Crystal record: CsKGe2As2 (P3m1)

CsKGe2As2 was modelled from CsKPb2As2 (P3m1) by replacing Pb by Ge.

r2SCAN: meta-GGA DFT (VASP), gave the structure
HSE06: hybrid DFT (VASP), at the r2SCAN geometry
PBEsol: plane-wave DFT (VASP), relaxed for itself
PET-OMat-S+D3(BJ): machine-learned potential, relaxed for itself

Computing times, on virtual CPUs of a shared Intel Xeon server
Method | k-points | One run
r2SCAN (VASP) | 7×7×2 | not given
r2SCAN (GPAW) | 7×7×2 | 90 s on 2 CPUs
PBEsol (VASP) | 7×7×2 | not given
MVS (VASP) | 7×7×2 | not given
rSCAN (GPAW) | 7×7×2 | 1.7 min on 2 CPUs
HSEsol (VASP) | 5×5×2 | not given
HSE06 (VASP) | 5×5×2 | not given
PET-OMat-S+D3(BJ) | n/a | under 1 s on 1 CPU
One run is the wall time to compute the 6-atom cell from scratch, at fixed geometry with those k-points, plus any analysis of its bands, orbitals and charges, which differs between methods. Semilocal runs correct the energies, forces and stresses of HSEsol (VASP) and HSE06 (VASP) for a coarse k-mesh, and a single run's time leaves them out.

The HSE06 k-mesh is coarse, which can put its gap about 0.1 eV off.

The crystal is trigonal, P3m1 (No. 156), with a = 3.949 Å, c = 13.002 Å. Its sites are K 1b (1/3, 2/3, 0.4841); As 1a (0, 0, 0.6691), 1b (1/3, 2/3, 0.1955); Cs 1a (0, 0, 0.9841); Ge 1c (2/3, 1/3, 0.2861), 1c (2/3, 1/3, 0.7597).

At 0 K, PBEsol finds no imaginary vibration at the zone centre.

Property | r2SCAN | HSE06 | PBEsol | PET-OMat-S+D3(BJ)
Band gap (eV) | 0.43 | 0.61 | 0.26 | n/a
Formation energy (eV/atom) | −0.370 | n/a | −0.289 | −0.299
Volume per atom (Å³) | 29.27 | n/a | 28.57 | 28.72
Bulk modulus (GPa) | 34 | n/a | 33 | 30
Harmonic-mean electron mass (m_e) | 0.180 | 0.133 | n/a | n/a
Harmonic-mean hole mass (m_e) | 0.29 | 0.28 | n/a | n/a
Shear modulus (GPa) | 22 | n/a | 20 | 19
Debye temperature from elasticity (K) | 237 | n/a | 230 | 220
Highest TO phonon at Γ (cm⁻¹) | n/a | n/a | 250 | 252

In r2SCAN the gap is indirect; the conduction edge is mainly Ge p and As s. MVS in the program VASP disagrees on the harmonic-mean electron mass, giving 0.462 m_e.